Relaxed structures: W3MoTe8

A uniaxial stress strained W3MoTe8 along [11-20]. Positive strain is tensile. The atoms and the rest of the lattice relaxed, so that the only stress is the imposed one.

W3MoTe8 (P-6m2), -2.4% uniaxial strain along [11-20], relaxed in rev-vdW-DF2 (VASP):
{"group": "Amm2", "cell": {"a": 28.342, "b": 3.45, "c": 6.148}, "sites": [["Mo", "2b", 0.5, 0, 0.3321], ["Te", "4c", 0.0648, 0, 0.6655], ["Te", "4c", 0.1854, 0, 0.3357], ["Te", "4c", 0.315, 0, 0.3357], ["Te", "4c", 0.4355, 0, 0.6632], ["W", "2a", 0, 0, 0.3343], ["W", "4c", 0.2502, 0, 0.6667]]}

W3MoTe8 (P-6m2), -1.2% uniaxial strain along [11-20], relaxed in rev-vdW-DF2 (VASP):
{"group": "Amm2", "cell": {"a": 28.269, "b": 3.493, "c": 6.136}, "sites": [["Mo", "2b", 0.5, 0, 0.3336], ["Te", "4c", 0.0647, 0, 0.665], ["Te", "4c", 0.1854, 0, 0.3346], ["Te", "4c", 0.3148, 0, 0.3346], ["Te", "4c", 0.4356, 0, 0.6658], ["W", "2a", 0, 0, 0.3329], ["W", "4c", 0.2501, 0, 0.6668]]}

W3MoTe8 (P-6m2), +1.2% uniaxial strain along [11-20], relaxed in rev-vdW-DF2 (VASP):
{"group": "Amm2", "cell": {"a": 28.133, "b": 3.578, "c": 6.109}, "sites": [["Mo", "2b", 0.5, 0, 0.6664], ["Te", "4c", 0.0646, 0, 0.3318], ["Te", "4c", 0.1857, 0, 0.6682], ["Te", "4c", 0.3148, 0, 0.6682], ["Te", "4c", 0.4357, 0, 0.3319], ["W", "2a", 0, 0, 0.6663], ["W", "4c", 0.2502, 0, 0.3337]]}

W3MoTe8 (P-6m2), +2.4% uniaxial strain along [11-20], relaxed in rev-vdW-DF2 (VASP):
{"group": "Amm2", "cell": {"a": 28.064, "b": 3.62, "c": 6.093}, "sites": [["Mo", "2b", 0.5, 0, 0.6663], ["Te", "4c", 0.0645, 0, 0.3307], ["Te", "4c", 0.1858, 0, 0.6694], ["Te", "4c", 0.3147, 0, 0.6694], ["Te", "4c", 0.4358, 0, 0.3306], ["W", "2a", 0, 0, 0.6664], ["W", "4c", 0.2502, 0, 0.3336]]}

W3MoTe8 (P-6m2), +2.4% uniaxial strain along [11-20], other dimensions held, relaxed in rev-vdW-DF2 (VASP):
{"group": "Amm2", "cell": {"a": 28.205, "b": 3.62, "c": 6.123}, "sites": [["Mo", "2b", 0.5, 0, 0.6667], ["Te", "4c", 0.0641, 0, 0.3309], ["Te", "4c", 0.1862, 0, 0.6688], ["Te", "4c", 0.3144, 0, 0.6688], ["Te", "4c", 0.4362, 0, 0.3315], ["W", "2a", 0, 0, 0.6662], ["W", "4c", 0.2503, 0, 0.3335]]}
